Relaxed structures: WMo3N4

One point defect at a time was put into WMo3N4: N vacancy (next to 3 Mo and 3 W); Mo vacancy (site 2 of 2); Mo-on-W antisite. The perfect cell has 32 atoms. Its lattice was held, and the atoms relaxed.

A neutral Mo vacancy (site 2 of 2) in WMo3N4 (P-3m1), 32-atom cell, relaxed in PBEsol (VASP):
{"group": "P-3m1", "cell": {"a": 5.664, "c": 11.368}, "sites": [["Mo", "2c", 0, 0, 0.2404], ["Mo", "3e", 0, 0.5, 0], ["Mo", "6i", 0.005, 0.5025, 0.2467], ["N", "2d", "1/3", "2/3", 0.6308], ["N", "2d", "1/3", "2/3", 0.874], ["N", "6i", 0.1665, 0.333, 0.3695], ["N", "6i", 0.1677, 0.3354, 0.1274], ["W", "1b", 0, 0, 0.5], ["W", "3f", 0, 0.5, 0.5]]}

A neutral Mo-on-W antisite in WMo3N4 (P-3m1), 32-atom cell, relaxed in PBEsol (VASP):
{"group": "P-3m1", "cell": {"a": 5.664, "c": 11.368}, "sites": [["Mo", "1a", 0, 0, 0], ["Mo", "1b", 0, 0, 0.5], ["Mo", "2c", 0, 0, 0.2494], ["Mo", "3e", 0, 0.5, 0], ["Mo", "6i", 0.0006, 0.5003, 0.2488], ["N", "2d", "1/3", "2/3", 0.6287], ["N", "2d", "1/3", "2/3", 0.8716], ["N", "6i", 0.1665, 0.333, 0.1285], ["N", "6i", 0.1676, 0.3351, 0.371], ["W", "3f", 0, 0.5, 0.5]]}
